Relaxed structures: Sr2TiMoO6

In Sr2TiMoO6, one Ti atom in 4 was replaced by Al or Fe. All runs used one cell of 40 atoms, in which the atoms and the lattice relaxed.

Al substituting for Ti in Sr2TiMoO6 (I4/m), 1 in 4, relaxed in PBEsol:
{"group": "I4/m", "cell": {"a": 7.808, "c": 15.617}, "sites": [["Al", "2a", 0, 0, 0], ["Mo", "4c", 0, 0.5, 0], ["Mo", "4e", 0, 0, 0.2493], ["O", "4e", 0, 0, 0.1219], ["O", "4e", 0, 0, 0.3744], ["O", "8g", 0, 0.5, 0.1249], ["O", "8h", 0.0026, 0.2501, 0.5], ["O", "8h", 0.0028, 0.246, 0], ["O", "16i", 0.0175, 0.7502, 0.2491], ["Sr", "16i", 0.2468, 0.2475, 0.1234], ["Ti", "2b", 0, 0, 0.5], ["Ti", "4d", 0, 0.5, 0.25]]}

Fe substituting for Ti in Sr2TiMoO6 (I4/m), 1 in 4, spin-polarized, relaxed in PBEsol:
{"group": "I4/m", "cell": {"a": 7.827, "c": 15.747}, "sites": [["Fe", "2a", 0, 0, 0], ["Mo", "4c", 0, 0.5, 0], ["Mo", "4e", 0, 0, 0.2506], ["O", "4e", 0, 0, 0.1286], ["O", "4e", 0, 0, 0.3748], ["O", "8g", 0, 0.5, 0.1258], ["O", "8h", 0.0279, 0.2484, 0.5], ["O", "8h", 0.028, 0.2565, 0], ["O", "16i", 0.0169, 0.7496, 0.2507], ["Sr", "16i", 0.2471, 0.7522, 0.1246], ["Ti", "2b", 0, 0, 0.5], ["Ti", "4d", 0, 0.5, 0.25]]}
